Orthorhombic Ni6TiSi2Ge2 from first principles

Ni6TiSi2Ge2 was modelled from Ni6ZrGe4 (P-6m2) by replacing Zr by Ti, then replacing 50% of the Ge by Si in an ordered pattern.

The geometry is from r2SCAN (our DFT code, 500 eV cutoff) under symmetry constraints. Values from the hybrid HSE06 (our DFT code), PBEsol (our DFT code) and the machine-learned potential MACE-MPA-0 follow a separate relaxation.

Computing times, on virtual CPUs of a shared AMD EPYC server
Method | k-points | One run
r2SCAN (our DFT code) | 6×6×10 | 2.4 min on 1 CPU
r2SCAN (VASP) | 6×6×10 | not given
PBEsol (our DFT code) | 6×6×10 | 96 s on 1 CPU
LAK (VASP) | 6×6×10 | not given
r2SCAN-L (VASP) | 6×6×10 | not given
HSE06 (our DFT code) | 6×6×10 | 1.8 min on 8 CPUs
HSEsol (our DFT code) | 6×6×10 | 1.9 min on 8 CPUs
MACE-MPA-0 | n/a | under 1 s on 1 CPU
One run is the wall time to compute the 11-atom cell from scratch, at fixed geometry with those k-points, plus any analysis of its bands, orbitals and charges, which differs between methods.

The properties listed below are for a state with no moment on Ni. HSE06 tends to make a metal's bands too wide and its moments too large, so a GGA is often nearer to measurement. The density of states is a broadened average over interpolated bands, and can be 20% or more from the value at the Fermi level itself.

The crystal is orthorhombic, Amm2 (No. 38), with a = 3.514 Å, b = 6.636 Å, c = 11.531 Å. Its sites are Ni 4d (0, 0.306, 0.2391), 2a (0, 0, 0.5329), 4e (1/2, 0.199, 0.3964), 2b (1/2, 0, 0.2068); Si 2a (0, 0, 0.3346), 2b (1/2, 0, 0.8120); Ge 4e (1/2, 0.275, 0.0929); Ti 2a (0, 0, 0.9901).

Property | r2SCAN | HSE06 | PBEsol | MACE-MPA-0
Formation energy (eV/atom) | −0.476 | −0.521 | −0.556 | −0.497
Volume per atom (Å³) | 12.22 | 12.13 | 12.12 | 12.52
Bulk modulus (GPa) | n/a | n/a | n/a | 164
Density of states within 0.4 eV of E_F (states/eV per atom) | 0.54 | 0.37 | 0.57 | n/a

It has no band gap in r2SCAN, and the states at the Fermi level are mainly Ni d and Ti d. It has none in HSE06 or HSEsol either.

At 0 K, MACE-MPA-0 finds no imaginary vibration in a supercell of 22 atoms. Its r2SCAN energy of mixing from Ni6TiGe4 and Ni6TiSi4 in the P-6m2 structure is −12 meV/atom.